CuInSiO4 (Imma)

The starting structure is that of Mg2SiO4 (Fd-3m), with Mg replaced by equal parts of Cu and In in one ordered arrangement.

Our DFT code relaxed the cell in r2SCAN, with our DFT code's soft PAW datasets, plane waves to 500 eV, Gaussian smearing of 0.02 eV. That geometry also served for the hybrid HSE06 (VASP). A copy was also relaxed with PBEsol (our DFT code) and the machine-learned potential MACE-MPA-0.

Computing times, on virtual CPUs of a shared AMD EPYC server
Method | k-points | One run
r2SCAN (our DFT code) | 5×5×5 | 35 s on 1 CPU
r2SCAN (VASP) | 5×5×5 | not given
PBEsol (our DFT code) | 5×5×5 | 21 s on 1 CPU
LAK (VASP) | 5×5×5 | not given
mBEEF (VASP) | 5×5×5 | not given
HSE06 (VASP) | 3×3×3 | not given
HSE12s (VASP) | 3×3×3 | not given
MACE-MPA-0 | n/a | under 1 s on 1 CPU
One run is the wall time to compute the 14-atom cell from scratch, at fixed geometry with those k-points, plus any analysis of its bands, orbitals and charges, which differs between methods.

Property | Method and value
Band gap (eV) | r2SCAN gives 0.52, HSE06 gives 1.59, PBEsol gives 0.27
Formation energy (eV/atom) | r2SCAN gives −1.875, PBEsol gives −1.709, MACE-MPA-0 gives −1.790
Volume per atom (Å³) | r2SCAN gives 11.02, PBEsol gives 11.03, MACE-MPA-0 gives 11.65
Bulk modulus (GPa) | PBEsol gives 140, MACE-MPA-0 gives 126
Harmonic-mean electron mass (m_e) | r2SCAN gives 0.620
Harmonic-mean hole mass (m_e) | r2SCAN gives 1.24
Shear modulus (GPa) | PBEsol gives 50, MACE-MPA-0 gives 49

In r2SCAN the gap is direct; the valence edge is mainly Cu d; the conduction edge is mainly In s and Cu d.

At 0 K, PBEsol finds it unstable, with imaginary vibration at the zone centre (down to 27i cm⁻¹).

The crystal is orthorhombic, Imma (No. 74), with a = 5.727 Å, b = 6.983 Å, c = 7.714 Å. Its sites are O 8h (0, 0.554, 0.232), 8i (0.241, 1/4, 0.005); Si 4e (0, 3/4, 0.121); Cu 4c (1/4, 1/4, 1/4); In 4b (0, 0, 1/2). In has 6 O at 2.10 to 2.29 Å; Si has 4 O at 1.61 to 1.69 Å.